Relaxed structures: YCl3

In a sheet of YCl3, every Y atom was replaced by Sc, Ga or Bi. Each began in the structure of YCl3, and the atoms and the in-plane lattice relaxed within its symmetry.

A sheet of ScCl3, relaxed in PBEsol (VASP):
8
Lattice="6.3548 -0.012 0 -3.167 5.5095 0 0 0 15.8009" pbc="T T F"
Cl 2.744 0.749 6.482
Cl -0.713 2.753 6.482
Cl 2.751 4.745 6.482
Sc 4.768 0.908 7.9
Sc -1.58 4.589 7.9
Cl 0.437 0.753 9.319
Cl 3.901 2.744 9.319
Cl 0.444 4.749 9.319

A sheet of GaCl3, relaxed in PBEsol (VASP):
8
Lattice="6.0203 -0.0114 0 -3.0003 5.2195 0 0 0 15.6602" pbc="T T F"
Cl 2.583 0.737 6.471
Cl -0.644 2.608 6.471
Cl 2.59 4.467 6.471
Ga 4.517 0.86 7.83
Ga -1.497 4.348 7.83
Cl 0.43 0.741 9.189
Cl 3.664 2.6 9.189
Cl 0.437 4.471 9.189

A sheet of BiCl3, held on the lattice of YCl3, relaxed in PBEsol (VASP):
8
Lattice="6.8481 -0.013 0 -3.4128 5.9371 0 0 0 15.9969" pbc="T T F"
Cl 2.927 0.858 6.43
Cl -0.709 2.967 6.43
Cl 2.935 5.061 6.43
Bi 5.138 0.979 7.998
Bi -1.703 4.945 7.998
Cl 0.5 0.863 9.567
Cl 4.144 2.957 9.567
Cl 0.508 5.066 9.567
